Computed properties of C2H9N5S7 (P-1)

C2H9N5S7 was built from C2H9N5O7 (P-1) by replacing O by S.

How was it computed?
We optimised the atoms and lattice with plane-wave r2SCAN+D3(BJ) in our DFT code, keeping the symmetry. We then ran the hybrid HSE06+D3(BJ) (VASP) on the result.

Computing times, on virtual CPUs of a shared Intel Xeon server
Method | k-points | One run
r2SCAN+D3(BJ) (our DFT code) | 6×3×2 | 3.5 min on 2 CPUs
r2SCAN+D3(BJ) (VASP) | 6×3×2 | not given
r2SCAN (our DFT code) | 6×3×2 | 98 s on 2 CPUs
HLE17 (VASP) | 6×3×2 | not given
HISS (our DFT code) | 3×1×1 | 2 min on 1 CPU
HSE06+D3(BJ) (VASP) | 5×2×2 | not given
One run is the wall time to compute the 46-atom cell from scratch, at fixed geometry with those k-points, plus any analysis of its bands, orbitals and charges, which differs between methods. Semilocal runs correct the energies, forces and stresses of HSE06+D3(BJ) (VASP) for a coarse k-mesh, and a single run's time leaves them out.

An atom moved by 3.0 Å as the cell relaxed, so its bonds may not be those that it was built with. The cell's proportions changed by 40% as it relaxed. The formation energy's elemental references include diamond-cubic C and the S8 molecule. The HSE06+D3(BJ) k-mesh is coarse, which can put its gap about 0.05 eV off.

Where are the atoms?
data_C2H9N5S7
_symmetry_space_group_name_H-M 'P-1'
_symmetry_Int_Tables_number 2
_cell_length_a 4.155
_cell_length_b 11.437
_cell_length_c 14.081
_cell_angle_alpha 67.18
_cell_angle_beta 85.29
_cell_angle_gamma 81.77
loop_
_atom_site_label
_atom_site_fract_x
_atom_site_fract_y
_atom_site_fract_z
H1 0.6271 0.4486 0.0811
H2 0.4907 0.8204 0.0178
H3 0.7245 0.2795 0.4353
H4 0.0393 0.37 0.3912
H5 0.1044 0.6754 0.4835
H6 0.1786 0.1661 0.15
H7 0.1059 0.0163 0.2065
H8 0.4792 0.0483 0.1784
H9 0.0585 0.0453 0.3794
C1 0.4884 0.7201 0.0685
C2 0.5452 0.6943 0.175
N1 0.4337 0.6308 0.0399
N2 0.4156 0.6015 0.2557
N3 0.2952 0.2248 0.8044
N4 0.0588 0.7039 0.5446
N5 0.2596 0.0797 0.2037
S1 0.6725 0.3282 0.0824
S2 0.3444 0.4516 0.2657
S3 0.4577 0.4169 0.6252
S4 0.3703 0.2221 0.6818
S5 0.1281 0.0939 0.8894
S6 0.2306 0.1543 0.4927
S7 0.2858 0.1257 0.3485

What does the calculation predict?
Property | Method and value
Band gap (eV) | r2SCAN+D3(BJ) gives 0.72, HSE06+D3(BJ) gives 1.45
Formation energy (eV/atom) | r2SCAN+D3(BJ) gives 0.083
Volume per atom (Å³) | r2SCAN+D3(BJ) gives 13.27

In r2SCAN+D3(BJ) the gap is indirect; the valence edge is mainly S p and N p; the conduction edge is mainly S p and N p. The hybrid HISS in our DFT code disagrees on the band gap, giving 1.82 eV.

What is known of its stability?
At 0 K, rVV10 in our DFT code finds no imaginary vibration at the zone centre. In r2SCAN+D3(BJ) it is unstable against its elements.